Relaxed structures: KB2SbO6

In KB2SbO6, one Sb atom in 4 was replaced by P, Ti or Mo. All runs used one cell of 40 atoms, in which the atoms and the lattice relaxed.

KB2SbO6 (R-3), relaxed in r2SCAN+D3(BJ)-ATM:
{"group": "R-3", "cell": {"a": 4.88, "c": 18.053}, "sites": [["B", "6c", 0, 0, 0.2267], ["K", "3a", 0, 0, 0], ["O", "18f", 0.0292, 0.6132, 0.8968], ["Sb", "3b", 0, 0, 0.5]]}

KB2SbO6 (R-3), relaxed in HISS:
{"group": "R-3", "cell": {"a": 4.868, "c": 18.236}, "sites": [["B", "6c", 0, 0, 0.2257], ["K", "3a", 0, 0, 0], ["O", "18f", 0.0281, 0.4206, 0.8954], ["Sb", "3b", 0, 0, 0.5]]}

P substituting for Sb in KB2SbO6 (R-3), 1 in 4, relaxed in HSE06:
{"group": "R-3", "cell": {"a": 9.581, "c": 18.445}, "sites": [["B", "6c", 0, 0, 0.2747], ["B", "18f", 0.0147, 0.5092, 0.722], ["K", "3b", 0, 0, 0.5], ["K", "9d", 0, 0.5, 0.5], ["O", "18f", 0.0149, 0.3117, 0.604], ["O", "18f", 0.0202, 0.7984, 0.6039], ["O", "18f", 0.022, 0.8704, 0.2719], ["O", "18f", 0.0368, 0.1614, 0.0536], ["P", "3a", 0, 0, 0], ["Sb", "9e", 0, 0.5, 0]]}

P substituting for Sb in KB2SbO6 (R-3), 1 in 4, relaxed in PBEsol:
{"group": "R-3", "cell": {"a": 9.589, "c": 18.316}, "sites": [["B", "6c", 0, 0, 0.2744], ["B", "18f", 0.0148, 0.5092, 0.7223], ["K", "3b", 0, 0, 0.5], ["K", "9d", 0, 0.5, 0.5], ["O", "18f", 0.0156, 0.3156, 0.6033], ["O", "18f", 0.018, 0.8672, 0.2712], ["O", "18f", 0.0209, 0.8018, 0.6028], ["O", "18f", 0.0339, 0.1615, 0.0543], ["P", "3a", 0, 0, 0], ["Sb", "9e", 0, 0.5, 0]]}

P substituting for Sb in KB2SbO6 (R-3), 1 in 4, relaxed in r2SCAN:
{"group": "R-3", "cell": {"a": 9.586, "c": 18.258}, "sites": [["B", "6c", 0, 0, 0.274], ["B", "18f", 0.0146, 0.5091, 0.7228], ["K", "3b", 0, 0, 0.5], ["K", "9d", 0, 0.5, 0.5], ["O", "18f", 0.0153, 0.3131, 0.6034], ["O", "18f", 0.0202, 0.7995, 0.603], ["O", "18f", 0.0208, 0.8694, 0.2712], ["O", "18f", 0.0355, 0.1615, 0.0544], ["P", "3a", 0, 0, 0], ["Sb", "9e", 0, 0.5, 0]]}

P substituting for Sb in KB2SbO6 (R-3), 1 in 4, relaxed in r2SCAN+D3(BJ)-ATM:
{"group": "R-3", "cell": {"a": 9.574, "c": 18.093}, "sites": [["B", "6c", 0, 0, 0.2734], ["B", "18f", 0.0147, 0.509, 0.7233], ["K", "3b", 0, 0, 0.5], ["K", "9d", 0, 0.5, 0.5], ["O", "18f", 0.0153, 0.3132, 0.6029], ["O", "18f", 0.0201, 0.7995, 0.6024], ["O", "18f", 0.0207, 0.8693, 0.2707], ["O", "18f", 0.0352, 0.1615, 0.0548], ["P", "3a", 0, 0, 0], ["Sb", "9e", 0, 0.5, 0]]}

P substituting for Sb in KB2SbO6 (R-3), 1 in 4, relaxed in HISS:
{"group": "R-3", "cell": {"a": 9.547, "c": 18.263}, "sites": [["B", "6c", 0, 0, 0.2744], ["B", "18f", 0.0146, 0.5092, 0.7223], ["K", "3b", 0, 0, 0.5], ["K", "9d", 0, 0.5, 0.5], ["O", "18f", 0.0146, 0.3105, 0.6041], ["O", "18f", 0.0198, 0.7974, 0.6041], ["O", "18f", 0.0233, 0.8713, 0.2719], ["O", "18f", 0.0375, 0.1612, 0.0537], ["P", "3a", 0, 0, 0], ["Sb", "9e", 0, 0.5, 0]]}

Ti substituting for Sb in KB2SbO6 (R-3), 1 in 4, spin-polarized, relaxed in HSE06:
{"group": "R-3", "cell": {"a": 9.862, "c": 18.109}, "sites": [["B", "6c", 0, 0, 0.2755], ["B", "18f", 0.0017, 0.4972, 0.2727], ["K", "3b", 0, 0, 0.5], ["K", "9d", 0, 0.5, 0.5], ["O", "18f", 0.0076, 0.2935, 0.5997], ["O", "18f", 0.0154, 0.7994, 0.604], ["O", "18f", 0.0267, 0.8762, 0.2722], ["O", "18f", 0.0617, 0.1809, 0.0622], ["Sb", "9e", 0, 0.5, 0], ["Ti", "3a", 0, 0, 0]]}

Ti substituting for Sb in KB2SbO6 (R-3), 1 in 4, spin-polarized, relaxed in PBEsol:
{"group": "R-3", "cell": {"a": 9.853, "c": 17.987}, "sites": [["B", "6c", 0, 0, 0.275], ["B", "18f", 0.0011, 0.4975, 0.2723], ["K", "3b", 0, 0, 0.5], ["K", "9d", 0, 0.5, 0.5], ["O", "18f", 0.0086, 0.2981, 0.5988], ["O", "18f", 0.0157, 0.8043, 0.6031], ["O", "18f", 0.0221, 0.8725, 0.2713], ["O", "18f", 0.0571, 0.1812, 0.0626], ["Sb", "9e", 0, 0.5, 0], ["Ti", "3a", 0, 0, 0]]}

Ti substituting for Sb in KB2SbO6 (R-3), 1 in 4, spin-polarized, relaxed in r2SCAN:
{"group": "R-3", "cell": {"a": 9.863, "c": 17.851}, "sites": [["B", "6c", 0, 0, 0.2743], ["B", "18f", 0.0014, 0.4976, 0.2715], ["K", "3b", 0, 0, 0.5], ["K", "9d", 0, 0.5, 0.5], ["O", "18f", 0.0083, 0.2951, 0.5988], ["O", "18f", 0.0152, 0.8011, 0.6029], ["O", "18f", 0.0255, 0.8752, 0.2711], ["O", "18f", 0.0591, 0.1813, 0.0634], ["Sb", "9e", 0, 0.5, 0], ["Ti", "3a", 0, 0, 0]]}

Ti substituting for Sb in KB2SbO6 (R-3), 1 in 4, spin-polarized, relaxed in r2SCAN+D3(BJ)-ATM:
{"group": "R-3", "cell": {"a": 9.852, "c": 17.644}, "sites": [["B", "6c", 0, 0, 0.2736], ["B", "18f", 0.0013, 0.4976, 0.2708], ["K", "3b", 0, 0, 0.5], ["K", "9d", 0, 0.5, 0.5], ["O", "18f", 0.0083, 0.2951, 0.598], ["O", "18f", 0.0152, 0.801, 0.6022], ["O", "18f", 0.0256, 0.8752, 0.2704], ["O", "18f", 0.0589, 0.1812, 0.0641], ["Sb", "9e", 0, 0.5, 0], ["Ti", "3a", 0, 0, 0]]}

Ti substituting for Sb in KB2SbO6 (R-3), 1 in 4, spin-polarized, relaxed in HISS:
{"group": "R-3", "cell": {"a": 9.83, "c": 17.9}, "sites": [["B", "6c", 0, 0, 0.2751], ["B", "18f", 0.0019, 0.4972, 0.2722], ["K", "3b", 0, 0, 0.5], ["K", "9d", 0, 0.5, 0.5], ["O", "18f", 0.0074, 0.2922, 0.5997], ["O", "18f", 0.0151, 0.7978, 0.604], ["O", "18f", 0.0282, 0.8773, 0.2723], ["O", "18f", 0.0624, 0.1807, 0.0625], ["Sb", "9e", 0, 0.5, 0], ["Ti", "3a", 0, 0, 0]]}

Mo substituting for Sb in KB2SbO6 (R-3), 1 in 4, spin-polarized, relaxed in HSE06:
{"group": "R-3", "cell": {"a": 9.848, "c": 18.169}, "sites": [["B", "6c", 0, 0, 0.2748], ["B", "18f", 0.0025, 0.4995, 0.2738], ["K", "3b", 0, 0, 0.5], ["K", "9d", 0, 0.5, 0.5], ["Mo", "3a", 0, 0, 0], ["O", "18f", 0.0108, 0.2981, 0.602], ["O", "18f", 0.0144, 0.8022, 0.604], ["O", "18f", 0.0283, 0.877, 0.2713], ["O", "18f", 0.0548, 0.1822, 0.0611], ["Sb", "9e", 0, 0.5, 0]]}

Mo substituting for Sb in KB2SbO6 (R-3), 1 in 4, spin-polarized, relaxed in PBEsol:
{"group": "R-3", "cell": {"a": 9.855, "c": 18.009}, "sites": [["B", "6c", 0, 0, 0.2744], ["B", "18f", 0.0026, 0.4996, 0.2733], ["K", "3b", 0, 0, 0.5], ["K", "9d", 0, 0.5, 0.5], ["Mo", "3a", 0, 0, 0], ["O", "18f", 0.0114, 0.3019, 0.6008], ["O", "18f", 0.0149, 0.806, 0.6029], ["O", "18f", 0.024, 0.8736, 0.2705], ["O", "18f", 0.0524, 0.1824, 0.0615], ["Sb", "9e", 0, 0.5, 0]]}

Mo substituting for Sb in KB2SbO6 (R-3), 1 in 4, spin-polarized, relaxed in r2SCAN:
{"group": "R-3", "cell": {"a": 9.857, "c": 17.921}, "sites": [["B", "6c", 0, 0, 0.2737], ["B", "18f", 0.0028, 0.5, 0.2728], ["K", "3b", 0, 0, 0.5], ["K", "9d", 0, 0.5, 0.5], ["Mo", "3a", 0, 0, 0], ["O", "18f", 0.0113, 0.2995, 0.6011], ["O", "18f", 0.0143, 0.8036, 0.603], ["O", "18f", 0.0274, 0.8762, 0.2702], ["O", "18f", 0.0534, 0.1828, 0.0622], ["Sb", "9e", 0, 0.5, 0]]}

Mo substituting for Sb in KB2SbO6 (R-3), 1 in 4, spin-polarized, relaxed in r2SCAN+D3(BJ)-ATM:
{"group": "R-3", "cell": {"a": 9.848, "c": 17.717}, "sites": [["B", "6c", 0, 0, 0.273], ["B", "18f", 0.0029, 0.5, 0.2721], ["K", "3b", 0, 0, 0.5], ["K", "9d", 0, 0.5, 0.5], ["Mo", "3a", 0, 0, 0], ["O", "18f", 0.0113, 0.2994, 0.6004], ["O", "18f", 0.0142, 0.8036, 0.6023], ["O", "18f", 0.0275, 0.8762, 0.2696], ["O", "18f", 0.0534, 0.1828, 0.0629], ["Sb", "9e", 0, 0.5, 0]]}

Mo substituting for Sb in KB2SbO6 (R-3), 1 in 4, spin-polarized, relaxed in HISS:
{"group": "R-3", "cell": {"a": 9.813, "c": 17.982}, "sites": [["B", "6c", 0, 0, 0.2743], ["B", "18f", 0.0025, 0.4997, 0.2735], ["K", "3b", 0, 0, 0.5], ["K", "9d", 0, 0.5, 0.5], ["Mo", "3a", 0, 0, 0], ["O", "18f", 0.0108, 0.2972, 0.6022], ["O", "18f", 0.014, 0.8011, 0.6041], ["O", "18f", 0.03, 0.8782, 0.2712], ["O", "18f", 0.0547, 0.1821, 0.0614], ["Sb", "9e", 0, 0.5, 0]]}
